Crystal record: HfAu4Ga (Cmmm)

The starting structure is a calculated one from the Alexandria database (agm003743162).

Structure relaxed by PBEsol in our DFT code. Relaxed separately: the hybrid HSE06 (our DFT code).

Computing times, on virtual CPUs of a shared AMD EPYC server
Method | k-points | One run
PBEsol (our DFT code) | 9×9×8 | 75 s on 1 CPU
r2SCAN (our DFT code) | 9×9×8 | 1.9 min on 1 CPU
rMS-RPBEl (VASP) | 9×9×8 | not given
HSE06 (our DFT code) | 7×7×7 | 68 s on 6 CPUs
HSE03 (our DFT code) | 7×7×7 | 74 s on 6 CPUs
One run is the wall time to compute the 6-atom cell from scratch, at fixed geometry with those k-points, plus any analysis of its bands, orbitals and charges, which differs between methods.

PBEsol: This metal's phonons change too much with the k-mesh or smearing to give. The plasma energy is the unscreened one, from the bands' slopes on the Fermi surface, which was sampled on a fine grid of its own, and not on the k-mesh. It is not the plasmon's energy, which is shifted by transitions between bands. Among metals that have been measured, Drude fits to optical data mostly come within 10% of such values for simple and noble metals. They are up to about 40% lower for transition metals and their compounds, and lower still for strongly correlated ones. The mean over directions is a root mean square. Spin-orbit coupling can matter with Au and Hf: in tests on metals with 5d elements, it lowered the plasma energy by 5% typically and 17% at most. The product ρλ of resistivity and mean free path follows from the Fermi surface alone, which was sampled on a fine grid of its own, and not on the k-mesh. It assumes one mean free path λ for all electrons, and gives neither ρ nor λ by itself. The smaller it is, the less resistivity a thin film's or wire's surfaces add. As a guide to real films it is rough: among metals that have been measured, fits to resistivity against thickness match it for some, and are larger for most, at times tenfold. The mean over directions is a harmonic one. Spin-orbit coupling can matter with Au and Hf: in tests on W and Pt, it raised ρλ by 10 to 25%. HSE06 tends to make a metal's bands too wide and its moments too large, so a GGA is often nearer to measurement.

The crystal is orthorhombic (Cmmm). Its primitive cell in fractional coordinates:
a, b, c = 4.972, 4.972, 4.892 Å; α, β, γ = 90°, 90°, 59.02°
Ga 0.5 0.5 0.5
Hf 0 0 0
Au 0.1638 0.1638 0.5
Au 0.8362 0.8362 0.5
Au 0.3344 0.3344 0
Au 0.6656 0.6656 0

At 0 K, PBEsol finds an imaginary vibration in a supercell of 162 atoms, which may only come from too few k-points.

Method | Formation energy (eV/atom) | Volume per atom (Å³) | Drude plasma energy (mean over directions), in eV | Resistivity times mean free path, ρλ (mean over directions), in 10⁻¹⁶ Ω m²
PBEsol | −0.401 | 17.28 | 4.32 | 21.5
HSE06 | −0.386 | 17.67 | n/a | n/a

It has no band gap in PBEsol. It has none in HSE06 or HSE03 either.